Relaxed structures: Cd3Hg3Se2Te4

In Cd3Hg3Se2Te4, a fraction x of the Te atoms was replaced by S. Every composition used one cell of 12 atoms with 4 of these sites, and the atoms and the lattice relaxed.

Cd3Hg3Se2Te3S (Cm), relaxed in r2SCAN:
{"group": "Cm", "cell": {"a": 16.55, "b": 4.472, "c": 10.623, "beta": 105.75}, "sites": [["Cd", "2a", 0.0656, 0, 0.6194], ["Cd", "2a", 0.109, 0, 0.1966], ["Cd", "2a", 0.2292, 0.5, 0.9498], ["Hg", "2a", 0.2748, 0.5, 0.5617], ["Hg", "2a", 0.3853, 0, 0.2666], ["Hg", "2a", 0.436, 0, 0.9063], ["S", "2a", 0.3133, 0, 0.0136], ["Se", "2a", 0.0994, 0.5, 0.0589], ["Se", "2a", 0.1555, 0.5, 0.6914], ["Te", "2a", 0.2594, 0, 0.3978], ["Te", "2a", 0.4329, 0.5, 0.7452], ["Te", "2a", 0.4897, 0.5, 0.3429]]}

Cd3Hg3Se2Te3S (Cm), relaxed in PBEsol:
{"group": "Cm", "cell": {"a": 16.393, "b": 4.425, "c": 10.547, "beta": 105.73}, "sites": [["Cd", "2a", 0.065, 0, 0.6194], ["Cd", "2a", 0.1089, 0, 0.1978], ["Cd", "2a", 0.2293, 0.5, 0.9499], ["Hg", "2a", 0.2741, 0.5, 0.5617], ["Hg", "2a", 0.385, 0, 0.2648], ["Hg", "2a", 0.4369, 0, 0.9068], ["S", "2a", 0.314, 0, 0.0136], ["Se", "2a", 0.0993, 0.5, 0.059], ["Se", "2a", 0.1556, 0.5, 0.6916], ["Te", "2a", 0.2596, 0, 0.3974], ["Te", "2a", 0.4324, 0.5, 0.7444], ["Te", "2a", 0.4898, 0.5, 0.3436]]}

Cd3Hg3Se2Te3S (Cm), relaxed in r2SCAN+rVV10:
{"group": "Cm", "cell": {"a": 16.458, "b": 4.444, "c": 10.551, "beta": 105.82}, "sites": [["Cd", "2a", 0.0658, 0, 0.6194], ["Cd", "2a", 0.1085, 0, 0.195], ["Cd", "2a", 0.2298, 0.5, 0.9503], ["Hg", "2a", 0.2748, 0.5, 0.5619], ["Hg", "2a", 0.3853, 0, 0.2682], ["Hg", "2a", 0.4353, 0, 0.9064], ["S", "2a", 0.3133, 0, 0.0144], ["Se", "2a", 0.0992, 0.5, 0.0574], ["Se", "2a", 0.1558, 0.5, 0.6917], ["Te", "2a", 0.2588, 0, 0.3974], ["Te", "2a", 0.4332, 0.5, 0.7449], ["Te", "2a", 0.4902, 0.5, 0.3428]]}

Cd3Hg3Se2Te2S2 (Cm), relaxed in PBEsol:
{"group": "Cm", "cell": {"a": 16.081, "b": 4.355, "c": 10.345, "beta": 105.62}, "sites": [["Cd", "2a", 0.0519, 0, 0.6028], ["Cd", "2a", 0.1034, 0, 0.2208], ["Cd", "2a", 0.2116, 0.5, 0.9454], ["Hg", "2a", 0.281, 0.5, 0.5792], ["Hg", "2a", 0.4022, 0, 0.2843], ["Hg", "2a", 0.4477, 0, 0.8663], ["S", "2a", 0.436, 0.5, 0.7309], ["S", "2a", 0.4904, 0.5, 0.3508], ["Se", "2a", 0.0908, 0.5, 0.0714], ["Se", "2a", 0.1462, 0.5, 0.6823], ["Te", "2a", 0.2666, 0, 0.4069], ["Te", "2a", 0.3222, 0, 0.0088]]}

Cd3Hg3Se2Te2S2 (Cm), relaxed in r2SCAN+rVV10:
{"group": "Cm", "cell": {"a": 16.128, "b": 4.379, "c": 10.362, "beta": 105.79}, "sites": [["Cd", "2a", 0.0518, 0, 0.6021], ["Cd", "2a", 0.1038, 0, 0.221], ["Cd", "2a", 0.2114, 0.5, 0.9458], ["Hg", "2a", 0.2805, 0.5, 0.5801], ["Hg", "2a", 0.4018, 0, 0.2838], ["Hg", "2a", 0.4477, 0, 0.8658], ["S", "2a", 0.4367, 0.5, 0.7314], ["S", "2a", 0.4904, 0.5, 0.3499], ["Se", "2a", 0.0911, 0.5, 0.0722], ["Se", "2a", 0.1454, 0.5, 0.6819], ["Te", "2a", 0.2674, 0, 0.4084], ["Te", "2a", 0.322, 0, 0.0076]]}

Cd3Hg3Se2TeS3 (Cm), relaxed in r2SCAN:
{"group": "Cm", "cell": {"a": 15.919, "b": 4.325, "c": 10.262, "beta": 105.58}, "sites": [["Cd", "2a", 0.0525, 0, 0.6343], ["Cd", "2a", 0.1194, 0, 0.2206], ["Cd", "2a", 0.2307, 0.5, 0.9415], ["Hg", "2a", 0.2797, 0.5, 0.5494], ["Hg", "2a", 0.3757, 0, 0.2635], ["Hg", "2a", 0.4439, 0, 0.8901], ["S", "2a", 0.2633, 0, 0.4055], ["S", "2a", 0.3174, 0, 0.0057], ["S", "2a", 0.4257, 0.5, 0.7422], ["Se", "2a", 0.103, 0.5, 0.0653], ["Se", "2a", 0.1531, 0.5, 0.6812], ["Te", "2a", 0.4856, 0.5, 0.3507]]}

Cd3Hg3Se2TeS3 (Cm), relaxed in PBEsol:
{"group": "Cm", "cell": {"a": 15.784, "b": 4.277, "c": 10.183, "beta": 105.56}, "sites": [["Cd", "2a", 0.0526, 0, 0.635], ["Cd", "2a", 0.1196, 0, 0.221], ["Cd", "2a", 0.2301, 0.5, 0.9419], ["Hg", "2a", 0.2802, 0.5, 0.549], ["Hg", "2a", 0.3755, 0, 0.2629], ["Hg", "2a", 0.4433, 0, 0.8892], ["S", "2a", 0.2638, 0, 0.405], ["S", "2a", 0.3176, 0, 0.0061], ["S", "2a", 0.4254, 0.5, 0.742], ["Se", "2a", 0.1023, 0.5, 0.0651], ["Se", "2a", 0.1537, 0.5, 0.6811], ["Te", "2a", 0.4862, 0.5, 0.3518]]}

Cd3Hg3Se2TeS3 (Cm), relaxed in r2SCAN+rVV10:
{"group": "Cm", "cell": {"a": 15.834, "b": 4.298, "c": 10.207, "beta": 105.63}, "sites": [["Cd", "2a", 0.0522, 0, 0.6351], ["Cd", "2a", 0.1191, 0, 0.2206], ["Cd", "2a", 0.231, 0.5, 0.9409], ["Hg", "2a", 0.2799, 0.5, 0.5493], ["Hg", "2a", 0.3749, 0, 0.2632], ["Hg", "2a", 0.4444, 0, 0.8906], ["S", "2a", 0.2633, 0, 0.4057], ["S", "2a", 0.3177, 0, 0.0054], ["S", "2a", 0.4253, 0.5, 0.7426], ["Se", "2a", 0.1035, 0.5, 0.0652], ["Se", "2a", 0.153, 0.5, 0.6804], ["Te", "2a", 0.4856, 0.5, 0.351]]}

Cd3Hg3Se2S4 (Cm), relaxed in r2SCAN:
{"group": "Cm", "cell": {"a": 15.62, "b": 4.244, "c": 10.082, "beta": 105.45}, "sites": [["Cd", "2a", 0.049, 0, 0.6089], ["Cd", "2a", 0.1113, 0, 0.2341], ["Cd", "2a", 0.2286, 0.5, 0.9488], ["Hg", "2a", 0.2786, 0.5, 0.5486], ["Hg", "2a", 0.3897, 0, 0.2732], ["Hg", "2a", 0.4438, 0, 0.884], ["S", "2a", 0.2659, 0, 0.4011], ["S", "2a", 0.3208, 0, 0.013], ["S", "2a", 0.4278, 0.5, 0.7348], ["S", "2a", 0.4841, 0.5, 0.3488], ["Se", "2a", 0.0991, 0.5, 0.0742], ["Se", "2a", 0.1514, 0.5, 0.6806]]}

Cd3Hg3Se2S4 (Cm), relaxed in PBEsol:
{"group": "Cm", "cell": {"a": 15.485, "b": 4.206, "c": 9.991, "beta": 105.45}, "sites": [["Cd", "2a", 0.049, 0, 0.6092], ["Cd", "2a", 0.1114, 0, 0.2346], ["Cd", "2a", 0.2284, 0.5, 0.9492], ["Hg", "2a", 0.2787, 0.5, 0.548], ["Hg", "2a", 0.39, 0, 0.2731], ["Hg", "2a", 0.4433, 0, 0.8834], ["S", "2a", 0.2662, 0, 0.401], ["S", "2a", 0.3208, 0, 0.013], ["S", "2a", 0.4276, 0.5, 0.7348], ["S", "2a", 0.4841, 0.5, 0.349], ["Se", "2a", 0.0987, 0.5, 0.0742], ["Se", "2a", 0.1517, 0.5, 0.6806]]}

Cd3Hg3Se2S4 (Cm), relaxed in r2SCAN+rVV10:
{"group": "Cm", "cell": {"a": 15.534, "b": 4.222, "c": 10.03, "beta": 105.51}, "sites": [["Cd", "2a", 0.0487, 0, 0.609], ["Cd", "2a", 0.1112, 0, 0.2346], ["Cd", "2a", 0.2287, 0.5, 0.9488], ["Hg", "2a", 0.2783, 0.5, 0.5483], ["Hg", "2a", 0.3896, 0, 0.2728], ["Hg", "2a", 0.4441, 0, 0.884], ["S", "2a", 0.2662, 0, 0.4012], ["S", "2a", 0.321, 0, 0.0126], ["S", "2a", 0.4276, 0.5, 0.735], ["S", "2a", 0.4839, 0.5, 0.3487], ["Se", "2a", 0.0994, 0.5, 0.0745], ["Se", "2a", 0.1513, 0.5, 0.6805]]}
